Hf4Nb4Ni3Pd (I4mm)

Hf4Nb4Ni3Pd was derived from HfNbPd (P4/nmm) by replacing 75% of the Pd by Ni in an ordered pattern.

Method
The geometry is from r2SCAN (our DFT code, 500 eV cutoff) under symmetry constraints. Single-point runs followed with the hybrid HSE06 (our DFT code). Values from PBEsol (our DFT code) and the machine-learned potential SevenNet-0 follow a separate relaxation.

Computing times, on virtual CPUs of a shared AMD EPYC server
Method | k-points | One run
r2SCAN (our DFT code) | 7×7×7 | 3.7 min on 1 CPU
r2SCAN (VASP) | 7×7×7 | not given
PBEsol (our DFT code) | 7×7×7 | 1.9 min on 1 CPU
rMS-RPBEl (VASP) | 7×7×7 | not given
HISS (our DFT code) | 7×7×7 | 2.3 min on 16 CPUs
HSE06 (our DFT code) | 7×7×7 | 2 min on 16 CPUs
SevenNet-0 | n/a | under 1 s on 1 CPU
One run is the wall time to compute the 12-atom cell from scratch, at fixed geometry with those k-points, plus any analysis of its bands, orbitals and charges, which differs between methods.

The properties listed below are for a state with no moment on Ni. HSE06 tends to make a metal's bands too wide and its moments too large, so a GGA is often nearer to measurement. The density of states is a broadened average over interpolated bands, and can be 20% or more from the value at the Fermi level itself.

Structure
data_Hf4Nb4Ni3Pd
_symmetry_space_group_name_H-M 'I4mm'
_symmetry_Int_Tables_number 107
_cell_length_a 4.75
_cell_length_b 4.75
_cell_length_c 18.157
_cell_angle_alpha 90
_cell_angle_beta 90
_cell_angle_gamma 90
loop_
_atom_site_label
_atom_site_fract_x
_atom_site_fract_y
_atom_site_fract_z
Nb1 0 0 0.0353
Nb2 0 0 0.5375
Nb3 0 0.5 0.4623
Pd1 0 0 0.2129
Ni1 0 0 0.7084
Ni2 0 0.5 0.2919
Hf1 0 0 0.8558
Hf2 0 0 0.3611
Hf3 0 0.5 0.1403

Properties
Method | Formation energy (eV/atom) | Volume per atom (Å³) | Bulk modulus (GPa) | Density of states within 0.4 eV of E_F (states/eV per atom)
r2SCAN | −0.242 | 17.07 | n/a | 0.78
HSE06 | n/a | n/a | n/a | 0.61
PBEsol | −0.261 | 16.64 | 159 | 0.82
SevenNet-0 | −0.284 | 17.22 | 138 | n/a

It has no band gap in r2SCAN. It has none in HISS or HSE06 either.

Stability
At 0 K, PBEsol finds no imaginary vibration at the zone centre. Its r2SCAN energy of mixing from HfNbPd and HfNbNi in the P4/nmm structure is +10 meV/atom.